Relaxed structures: Cs2CdCl4

Films of Cs2CdCl4 with (100) faces were cut to different thicknesses. Each has the bulk's composition, and bare surfaces. The in-plane lattice was held at the bulk's, and all atoms relaxed.

Cs2CdCl4 (I4/mmm), relaxed in PBE (GPAW):
{"group": "I4/mmm", "cell": {"a": 5.368, "c": 17.083}, "sites": [["Cd", "2a", 0, 0, 0], ["Cl", "4c", 0, 0.5, 0], ["Cl", "4e", 0, 0, 0.1528], ["Cs", "4e", 0, 0, 0.3589]]}

The (100) surface of Cs2CdCl4 (I4/mmm), 5.4 Å film, relaxed in PBE (GPAW):
14
Lattice="17.0826 0 0 0 5.3679 0 0 0 15.6891" pbc="T T F"
Cl 0 0 5.755
Cs 2.531 2.684 6.443
Cs 14.552 2.684 6.443
Cl 8.541 0 6.927
Cl 6.016 2.684 7.013
Cl 11.067 2.684 7.013
Cd 8.541 2.684 7.347
Cd 0 0 8.342
Cl 2.526 0 8.676
Cl 14.557 0 8.676
Cl 0 2.684 8.762
Cs 6.01 0 9.246
Cs 11.072 0 9.246
Cl 8.541 2.684 9.934

The (100) surface of Cs2CdCl4 (I4/mmm), 8.1 Å film, relaxed in PBE (GPAW):
21
Lattice="17.0826 0 0 0 5.3679 0 0 0 18.3782" pbc="T T F"
Cl 8.541 0 6.328
Cl 0 0 6.548
Cl 5.993 2.684 6.522
Cd 8.541 2.684 6.548
Cl 11.089 2.684 6.522
Cs 2.555 2.684 6.749
Cs 14.528 2.684 6.749
Cd 0 0 9.189
Cl 2.697 0 9.189
Cs 6.274 0 9.189
Cs 10.809 0 9.189
Cl 14.386 0 9.189
Cl 0 2.684 9.189
Cl 8.541 2.684 9.189
Cs 2.555 2.684 11.629
Cs 14.528 2.684 11.629
Cl 0 0 11.83
Cd 8.541 2.684 11.831
Cl 5.993 2.684 11.856
Cl 11.089 2.684 11.856
Cl 8.541 0 12.051

The (100) surface of Cs2CdCl4 (I4/mmm), 10.8 Å film, relaxed in PBE (GPAW):
28
Lattice="17.0826 0 0 0 5.3679 0 0 0 21.0673" pbc="T T F"
Cl 0 0 6.186
Cl 8.541 0 6.604
Cs 2.538 2.684 6.604
Cs 14.545 2.684 6.604
Cl 6.022 2.684 6.764
Cl 11.06 2.684 6.764
Cd 8.541 2.684 6.885
Cd 0 0 8.802
Cl 2.655 0 8.911
Cl 14.428 0 8.911
Cl 0 2.684 8.979
Cs 6.176 0 9.238
Cs 10.906 0 9.238
Cl 8.541 2.684 9.56
Cl 0 0 11.507
Cs 2.365 2.684 11.829
Cs 14.718 2.684 11.829
Cl 8.541 0 12.088
Cl 5.887 2.684 12.157
Cl 11.196 2.684 12.157
Cd 8.541 2.684 12.265
Cd 0 0 14.182
Cl 2.519 0 14.304
Cl 14.564 0 14.304
Cs 6.004 0 14.464
Cs 11.079 0 14.464
Cl 0 2.684 14.463
Cl 8.541 2.684 14.881

The (100) surface of Cs2CdCl4 (I4/mmm), 13.4 Å film, relaxed in PBE (GPAW):
35
Lattice="17.0826 0 0 0 5.3679 0 0 0 23.7565" pbc="T T F"
Cl 8.541 0 6.351
Cl 0 0 6.453
Cl 6.001 2.684 6.55
Cl 11.082 2.684 6.55
Cd 8.541 2.684 6.59
Cs 2.52 2.684 6.774
Cs 14.562 2.684 6.774
Cd 0 0 9.1
Cs 6.205 0 9.105
Cs 10.878 0 9.105
Cl 2.631 0 9.16
Cl 14.451 0 9.16
Cl 0 2.684 9.22
Cl 8.541 2.684 9.247
Cl 0 0 11.878
Cl 8.541 0 11.878
Cs 2.434 2.684 11.878
Cl 5.906 2.684 11.878
Cd 8.541 2.684 11.878
Cl 11.177 2.684 11.878
Cs 14.649 2.684 11.878
Cl 0 2.684 14.537
Cl 8.541 2.684 14.509
Cl 2.631 0 14.596
Cl 14.451 0 14.596
Cd 0 0 14.656
Cs 6.205 0 14.651
Cs 10.878 0 14.651
Cs 2.52 2.684 16.983
Cs 14.562 2.684 16.983
Cl 6.001 2.684 17.207
Cd 8.541 2.684 17.166
Cl 11.082 2.684 17.207
Cl 0 0 17.303
Cl 8.541 0 17.405
